Computed properties of Hf2Zr3TiN6 (P3m1)

The starting structure is that of ZrN (Fm-3m), with 1/3 of the Zr replaced by Hf and 1/6 of the Zr replaced by Ti in one ordered arrangement.

Method
The geometry is from PBEsol (VASP, 520 eV cutoff) under symmetry constraints. Values from the machine-learned potential PET-OMAD-S follow a separate relaxation.

Computing times, on virtual CPUs of a shared server
Method | k-points | One run
PBEsol (VASP) | 11×11×2 | 4.1 min on 2 CPUs
r2SCAN+rVV10 (VASP) | 11×11×2 | 10 min on 2 CPUs
PET-OMAD-S | n/a | under 1 s on 1 CPU
One run is the wall time to compute the 12-atom cell from scratch, at fixed geometry with those k-points, plus any analysis of its bands, orbitals and charges, which differs between methods.

The density of states is a broadened average over interpolated bands, and can be 20% or more from the value at the Fermi level itself.

Structure
The crystal is trigonal (P3m1). Its primitive cell in extended XYZ format, in Å:
12
Lattice="-1.5846 2.7445 0 -1.5846 -2.7445 0 0 0 15.5258" pbc="T T T"
N 0 0 0.147
N -1.585 -0.915 2.664
N -1.585 0.915 5.022
N 0 0 7.674
N -1.585 -0.915 10.386
N -1.585 0.915 12.914
Ti 0 0 3.885
Zr -1.585 -0.915 6.341
Zr -1.585 0.915 9.008
Zr -1.585 -0.915 14.292
Hf -1.585 0.915 1.405
Hf 0 0 11.655

Stability
At 0 K, PET-OMAD-S finds no imaginary vibration in a supercell of 48 atoms.

Properties
Property | PBEsol | PET-OMAD-S
Formation energy (eV/atom) | −1.955 | −1.949
Volume per atom (Å³) | 11.25 | 11.25
Bulk modulus (GPa) | n/a | 249
Density of states within 0.4 eV of E_F (states/eV per atom) | 0.33 | n/a

It has no band gap in PBEsol, and the states at the Fermi level are mainly Zr d and Ti d.